Tetragonal InGa6As7 from first principles

The starting structure is that of GaAs (F-43m), with 1/7 of the Ga replaced by In in one ordered arrangement.

How was it computed?
r2SCAN: meta-GGA DFT (our DFT code), gave the structure
G0W0@r2SCAN: many-body GW (VASP), at the r2SCAN geometry

Computing times, on virtual CPUs of a shared AMD EPYC server
Method | k-points | One run
r2SCAN (our DFT code) | 6×6×6 | 3.2 min on 1 CPU
r2SCAN+SOC (our DFT code) | 6×6×6 | 2.4 min on 4 CPUs
HSE06 (our DFT code) | 3×3×3 | 1.7 min on 2 CPUs
HISS (our DFT code) | 3×3×3 | 95 s on 2 CPUs
G0W0@r2SCAN (VASP) | 2×2×2 | not given
evGW@r2SCAN (VASP) | 2×2×2 | not given
One run is the wall time to compute the 14-atom cell from scratch, at fixed geometry with those k-points, plus any analysis of its bands, orbitals and charges, which differs between methods.

The G0W0@r2SCAN gap is rough, as its basis and k-mesh aren't fully converged. For the thermal conductivity, force constants were fitted to randomly displaced supercells, with k-meshes of their own, for the phonons' Boltzmann equation with three-phonon, four-phonon and isotope scattering. The crystal is perfect, ordered and at its 0 K volume, and conduction and scattering by electrons are left out. With r2SCAN or PBEsol, half of about 90 measured crystals came within a fifth and nine in ten within a factor of 2, not counting the softest and most anharmonic, for which no value is given. A random alloy can conduct several times less than an ordered one, and tens of times less if its masses differ widely. A learned potential lacks long-range dipole forces, and is typically 10 to 25% from DFT.

Where are the atoms?
data_InGa6As7
_symmetry_space_group_name_H-M 'I-4m2'
_symmetry_Int_Tables_number 119
_cell_length_a 4.05
_cell_length_b 4.05
_cell_length_c 40.156
_cell_angle_alpha 90
_cell_angle_beta 90
_cell_angle_gamma 90
loop_
_atom_site_label
_atom_site_fract_x
_atom_site_fract_y
_atom_site_fract_z
Ga1 0 0 0.0753
Ga2 0 0 0.3548
Ga3 0 0 0.2151
As1 0 0.5 0.1802
As2 0.5 0 0.25
As3 0.5 0 0.1103
As4 0 0.5 0.0407
In1 0 0 0.5

What is known of its stability?
At 0 K, r2SCAN finds no imaginary vibration at the zone centre.

What does the calculation predict?
Band gap (eV): r2SCAN gives 0.72, G0W0@r2SCAN gives 1.25
Formation energy (eV/atom): r2SCAN gives −0.436
Volume per atom (Å³): r2SCAN gives 23.52
Mean lattice thermal conductivity at 300 K (W/(m K)): r2SCAN gives 22.4

In r2SCAN the gap is direct; the valence edge is mainly As p; the conduction edge is mainly Ga s and As s. evGW@r2SCAN tends to overestimate gaps. The self-consistent evGW@r2SCAN in the program VASP gives a band gap of 1.27 eV. BEEF-vdW typically makes a semiconductor's gap 0.9 eV too narrow. BEEF-vdW in the program VASP disagrees on the band gap, giving 0.00 eV. LDA in the program VASP disagrees on the band gap, giving 0.07 eV.

What has been measured?
The measured band gap is 1.295 eV at 0 K (Chen et al., 1993; on samples of about this composition whose sites are disordered), while G0W0@r2SCAN gives 1.25 eV. The measured highest zone-centre phonon is 265.5 cm⁻¹ at 295 K (Verma et al., 1999; on samples of about this composition whose sites are disordered), while r2SCAN gives 279 cm⁻¹.